Relaxed structures: Ga2GeO5

Films of Ga2GeO5 were cut with (001) or (010) faces. Each has the bulk's composition, and bare surfaces. Indices refer to the conventional cell of the ordered crystal (Cmcm). The in-plane lattice was held at the bulk's, and all atoms relaxed.

Ga2GeO5 (Cmcm), relaxed in HSE06:
{"group": "Cmcm", "cell": {"a": 3.64, "b": 9.773, "c": 9.6}, "sites": [["Ga", "8f", 0, 0.1327, 0.5677], ["Ge", "4c", 0, 0.185, 0.25], ["O", "4c", 0, 0.257, 0.75], ["O", "8f", 0, 0.0551, 0.1156], ["O", "8f", 0, 0.3107, 0.0898]]}

Ga2GeO5 (Cmcm), relaxed in r2SCAN:
{"group": "Cmcm", "cell": {"a": 3.65, "b": 9.766, "c": 9.594}, "sites": [["Ga", "8f", 0, 0.133, 0.5678], ["Ge", "4c", 0, 0.1851, 0.25], ["O", "4c", 0, 0.2566, 0.75], ["O", "8f", 0, 0.0549, 0.1157], ["O", "8f", 0, 0.3112, 0.089]]}

The (001) surface of Ga2GeO5 (Cmcm), 14.4 Å film, relaxed in HSE06:
24
Lattice="3.6399 0 0 -1.8199 4.8865 0 0 0 26.1028" pbc="T T F"
O 0 0.635 6.784
O 0 3.216 6.897
Ga 1.82 3.769 6.974
Ge 0 1.739 8.156
O 1.82 2.322 8.3
O 0 0.435 9.458
O 0 2.927 9.857
Ga 1.82 3.499 10.078
Ga 0 1.281 11.227
O 1.82 1.821 11.5
O 1.82 4.345 11.765
O 0 2.506 13.051
Ge 1.82 3.061 13.051
O 1.82 4.345 14.338
O 1.82 1.821 14.602
Ga 0 1.281 14.875
Ga 1.82 3.499 16.025
O 0 2.927 16.246
O 0 0.435 16.645
O 1.82 2.322 17.803
Ge 0 1.739 17.947
Ga 1.82 3.769 19.128
O 0 3.216 19.206
O 0 0.635 19.318

The (001) surface of Ga2GeO5 (Cmcm), 14.4 Å film, relaxed in PBEsol:
24
Lattice="3.6791 0 0 -1.8395 4.8925 0 0 0 26.1028" pbc="T T F"
O 0 0.689 6.746
O 0 3.282 6.967
Ga 1.84 3.832 7.041
Ge 0 1.757 8.163
O 1.84 2.333 8.322
O 0 0.405 9.443
O 0 2.9 9.888
Ga 1.84 3.472 10.084
Ga 0 1.267 11.228
O 1.84 1.795 11.495
O 1.84 4.332 11.765
O 0 2.46 13.051
Ge 1.84 3.032 13.051
O 1.84 4.332 14.338
O 1.84 1.795 14.608
Ga 0 1.267 14.874
Ga 1.84 3.472 16.018
O 0 2.9 16.215
O 0 0.405 16.66
O 1.84 2.333 17.781
Ge 0 1.757 17.94
O 0 3.282 19.136
Ga 1.84 3.832 19.062
O 0 0.689 19.356

The (001) surface of Ga2GeO5 (Cmcm), 14.4 Å film, relaxed in r2SCAN:
24
Lattice="3.6503 0 0 -1.8251 4.8833 0 0 0 26.1028" pbc="T T F"
O 0 0.669 6.767
O 0 3.258 6.943
Ga 1.825 3.802 7.011
Ge 0 1.747 8.162
O 1.825 2.322 8.314
O 0 0.416 9.447
O 0 2.912 9.879
Ga 1.825 3.48 10.081
Ga 0 1.266 11.229
O 1.825 1.794 11.498
O 1.825 4.328 11.766
O 0 2.484 13.051
Ge 1.825 3.039 13.051
O 1.825 4.328 14.336
O 1.825 1.794 14.605
Ga 0 1.266 14.874
Ga 1.825 3.48 16.021
O 0 2.912 16.224
O 0 0.416 16.656
O 1.825 2.322 17.788
Ge 0 1.747 17.941
Ga 1.825 3.802 19.092
O 0 3.258 19.16
O 0 0.669 19.336

The (010) surface of Ga2GeO5 (Cmcm), 9.8 Å film, relaxed in HSE06:
32
Lattice="9.5997 0 0 0 3.6399 0 0 0 21.7297" pbc="T T F"
O 5.82 0 6.462
O 8.579 0 6.462
Ga 0.462 0 7.504
Ga 4.338 0 7.504
Ge 7.2 0 7.512
O 0.983 1.82 7.649
O 3.817 1.82 7.649
O 7.2 1.82 8.39
O 2.4 0 8.514
Ge 2.4 1.82 8.955
O 5.545 0 9.064
O 8.854 0 9.064
Ga 5.553 1.82 9.659
Ga 8.846 1.82 9.659
O 1.099 1.82 10.245
O 3.701 1.82 10.245
O 5.899 1.82 11.485
O 8.501 1.82 11.485
Ga 0.753 1.82 12.071
Ga 4.046 1.82 12.071
O 0.745 0 12.666
O 4.054 0 12.666
Ge 7.2 1.82 12.775
O 7.2 0 13.215
O 2.4 1.82 13.339
O 5.783 1.82 14.08
O 8.617 1.82 14.08
Ge 2.4 0 14.218
Ga 5.262 0 14.226
Ga 9.137 0 14.226
O 1.02 0 15.268
O 3.779 0 15.268

The (010) surface of Ga2GeO5 (Cmcm), 9.8 Å film, relaxed in PBEsol:
32
Lattice="9.5956 0 0 0 3.6791 0 0 0 21.7297" pbc="T T F"
O 5.82 0 6.439
O 8.574 0 6.439
Ga 0.458 0 7.503
Ga 4.339 0 7.503
Ge 7.197 0 7.523
O 0.964 1.84 7.65
O 3.833 1.84 7.65
O 7.197 1.84 8.402
O 2.399 0 8.475
Ge 2.399 1.84 8.944
O 5.558 0 9.063
O 8.836 0 9.063
Ga 5.554 1.84 9.648
Ga 8.839 1.84 9.648
O 1.095 1.84 10.244
O 3.703 1.84 10.244
O 5.892 1.84 11.486
O 8.501 1.84 11.486
Ga 0.757 1.84 12.082
Ga 4.041 1.84 12.082
O 0.76 0 12.667
O 4.038 0 12.667
Ge 7.197 1.84 12.786
O 7.197 0 13.254
O 2.399 1.84 13.328
O 5.762 1.84 14.079
O 8.631 1.84 14.079
Ge 2.399 0 14.206
Ga 5.256 0 14.227
Ga 9.137 0 14.227
O 1.022 0 15.291
O 3.776 0 15.291

The (010) surface of Ga2GeO5 (Cmcm), 9.8 Å film, relaxed in r2SCAN:
32
Lattice="9.5945 0 0 0 3.6503 0 0 0 21.7297" pbc="T T F"
O 5.815 0 6.455
O 8.577 0 6.455
Ga 0.464 0 7.507
Ga 4.333 0 7.507
Ge 7.196 0 7.509
O 0.976 1.825 7.648
O 3.821 1.825 7.648
O 7.196 1.825 8.394
O 2.399 0 8.51
Ge 2.399 1.825 8.955
O 5.536 0 9.07
O 8.856 0 9.07
Ga 5.552 1.825 9.657
Ga 8.839 1.825 9.657
O 1.099 1.825 10.246
O 3.699 1.825 10.246
O 5.896 1.825 11.484
O 8.496 1.825 11.484
Ga 0.755 1.825 12.073
Ga 4.042 1.825 12.073
O 0.739 0 12.659
O 4.058 0 12.659
Ge 7.196 1.825 12.775
O 7.196 0 13.22
O 2.399 1.825 13.335
O 5.773 1.825 14.082
O 8.619 1.825 14.082
Ge 2.399 0 14.221
Ga 5.261 0 14.223
Ga 9.13 0 14.223
O 1.018 0 15.275
O 3.779 0 15.275
